Relaxed structures: Ru2RhNi2Al5

One point defect at a time was put into Ru2RhNi2Al5: Ru vacancy (14-fold site); Ru vacancy (8-fold site). The perfect cell has 40 atoms. Its lattice was held, and the atoms relaxed.

A neutral Ru vacancy (14-fold site) in Ru2RhNi2Al5 (P4mm), 40-atom cell, relaxed in r2SCAN:
{"group": "I4mm", "cell": {"a": 5.943, "c": 28.747}, "sites": [["Al", "8c", 0.2464, 0.2464, 0.3522], ["Al", "8c", 0.2484, 0.2484, 0.7516], ["Al", "8c", 0.2494, 0.2494, 0.5455], ["Al", "8c", 0.2496, 0.2496, 0.1506], ["Al", "8c", 0.2496, 0.2496, 0.9497], ["Ni", "2a", 0, 0, 0.4045], ["Ni", "2a", 0, 0, 0.4971], ["Ni", "2a", 0, 0, 0.9038], ["Ni", "2a", 0, 0, 0.9969], ["Ni", "4b", 0, 0.5, 0.4028], ["Ni", "4b", 0, 0.5, 0.4963], ["Rh", "2a", 0, 0, 0.0951], ["Rh", "2a", 0, 0, 0.5956], ["Rh", "4b", 0, 0.5, 0.0954], ["Ru", "2a", 0, 0, 0.2007], ["Ru", "2a", 0, 0, 0.6993], ["Ru", "2a", 0, 0, 0.8049], ["Ru", "4b", 0, 0.5, 0.2007], ["Ru", "4b", 0, 0.5, 0.3045]]}

A neutral Ru vacancy (14-fold site) in Ru2RhNi2Al5 (P4mm), 40-atom cell, relaxed in PBEsol:
{"group": "I4mm", "cell": {"a": 5.933, "c": 28.705}, "sites": [["Al", "8c", 0.2457, 0.2457, 0.3522], ["Al", "8c", 0.2493, 0.2493, 0.9497], ["Al", "8c", 0.2495, 0.2495, 0.7519], ["Al", "8c", 0.2495, 0.2495, 0.5455], ["Al", "8c", 0.25, 0.25, 0.1504], ["Ni", "2a", 0, 0, 0.4046], ["Ni", "2a", 0, 0, 0.4971], ["Ni", "2a", 0, 0, 0.9036], ["Ni", "2a", 0, 0, 0.9969], ["Ni", "4b", 0, 0.5, 0.4027], ["Ni", "4b", 0, 0.5, 0.4963], ["Rh", "2a", 0, 0, 0.0952], ["Rh", "2a", 0, 0, 0.5956], ["Rh", "4b", 0, 0.5, 0.0954], ["Ru", "2a", 0, 0, 0.2004], ["Ru", "2a", 0, 0, 0.6995], ["Ru", "2a", 0, 0, 0.8049], ["Ru", "4b", 0, 0.5, 0.2007], ["Ru", "4b", 0, 0.5, 0.3044]]}

A neutral Ru vacancy (8-fold site) in Ru2RhNi2Al5 (P4mm), 40-atom cell, relaxed in r2SCAN:
{"group": "I4mm", "cell": {"a": 5.943, "c": 28.747}, "sites": [["Al", "8c", 0.248, 0.248, 0.6509], ["Al", "8c", 0.2483, 0.2483, 0.2518], ["Al", "8c", 0.2497, 0.2497, 0.0456], ["Al", "8c", 0.2498, 0.2498, 0.3524], ["Al", "8c", 0.2499, 0.2499, 0.4498], ["Ni", "2a", 0, 0, 0.4036], ["Ni", "2a", 0, 0, 0.4964], ["Ni", "2a", 0, 0, 0.9037], ["Ni", "2a", 0, 0, 0.9967], ["Ni", "4b", 0, 0.5, 0.4036], ["Ni", "4b", 0, 0.5, 0.497], ["Rh", "2a", 0, 0, 0.0953], ["Rh", "2a", 0, 0, 0.5962], ["Rh", "4b", 0, 0.5, 0.096], ["Ru", "2a", 0, 0, 0.1993], ["Ru", "2a", 0, 0, 0.3048], ["Ru", "2a", 0, 0, 0.8034], ["Ru", "4b", 0, 0.5, 0.1994], ["Ru", "4b", 0, 0.5, 0.3033]]}

A neutral Ru vacancy (8-fold site) in Ru2RhNi2Al5 (P4mm), 40-atom cell, relaxed in PBEsol:
{"group": "I4mm", "cell": {"a": 5.933, "c": 28.705}, "sites": [["Al", "8c", 0.2475, 0.2475, 0.6508], ["Al", "8c", 0.2494, 0.2494, 0.3526], ["Al", "8c", 0.2495, 0.2495, 0.2515], ["Al", "8c", 0.2495, 0.2495, 0.0456], ["Al", "8c", 0.2499, 0.2499, 0.4499], ["Ni", "2a", 0, 0, 0.4036], ["Ni", "2a", 0, 0, 0.4965], ["Ni", "2a", 0, 0, 0.9037], ["Ni", "2a", 0, 0, 0.9968], ["Ni", "4b", 0, 0.5, 0.4035], ["Ni", "4b", 0, 0.5, 0.4971], ["Rh", "2a", 0, 0, 0.0955], ["Rh", "2a", 0, 0, 0.5961], ["Rh", "4b", 0, 0.5, 0.0962], ["Ru", "2a", 0, 0, 0.1993], ["Ru", "2a", 0, 0, 0.3045], ["Ru", "2a", 0, 0, 0.8036], ["Ru", "4b", 0, 0.5, 0.1995], ["Ru", "4b", 0, 0.5, 0.3032]]}
